Crystal record: Au5Ag6Sn (Immm)

The starting structure is a calculated one from the Alexandria database (agm006132823).

How was it computed?
We optimised the atoms and lattice with plane-wave r2SCAN in our DFT code, keeping the symmetry. We then ran the hybrid HSE06 (our DFT code) on the result. For comparison we relaxed it with PBEsol (our DFT code) and the machine-learned potential PET-MAD-S 1.6.

Computing times, on virtual CPUs of a shared AMD EPYC server
Method | k-points | One run
r2SCAN (our DFT code) | 8×8×8 | 1.7 min on 2 CPUs
r2SCAN (VASP) | 8×8×8 | not given
PBEsol (our DFT code) | 8×8×8 | 69 s on 2 CPUs
r2SCAN+SOC (our DFT code) | 8×8×8 | 64 s on 8 CPUs
HSE06 (our DFT code) | 8×8×8 | 92 s on 16 CPUs
HSE12s (our DFT code) | 8×8×8 | 81 s on 16 CPUs
PET-MAD-S 1.6 | n/a | under 1 s on 1 CPU
One run is the wall time to compute the 12-atom cell from scratch, at fixed geometry with those k-points, plus any analysis of its bands, orbitals and charges, which differs between methods.

HSE06 tends to make a metal's bands too wide and its moments too large, so a GGA is often nearer to measurement. The density of states is a broadened average over interpolated bands, and can be 20% or more from the value at the Fermi level itself.

Where are the atoms?
The crystal is orthorhombic (Immm). Its primitive cell in extended XYZ format, in Å:
12
Lattice="4.0631 0 0 -2.0315 4.2438 6.2047 2.0315 -4.2438 6.2047" pbc="T T T"
Ag 2.032 -2.191 6.205
Ag 2.032 2.191 6.205
Ag 0 2.154 4.117
Ag 4.063 -2.154 8.292
Ag 4.063 -2.154 4.117
Ag 0 2.154 8.292
Sn 0 0 6.205
Au 2.032 0 0
Au 0 0 2.077
Au 0 0 10.332
Au 2.032 0 4.136
Au 2.032 0 8.274

What does the calculation predict?
Property | r2SCAN | HSE06 | PBEsol | PET-MAD-S 1.6
Formation energy (eV/atom) | −0.058 | n/a | −0.066 | −0.034
Volume per atom (Å³) | 17.83 | n/a | 17.23 | 18.03
Bulk modulus (GPa) | n/a | n/a | 133 | 100
Density of states within 0.4 eV of E_F (states/eV per atom) | 0.28 | 0.24 | 0.29 | n/a
Highest phonon at Γ (cm⁻¹) | n/a | n/a | 159 | 146

It has no band gap in r2SCAN. It has none in HSE06 or HSE12s either.

What is known of its stability?
At 0 K, PBEsol finds no imaginary vibration at the zone centre.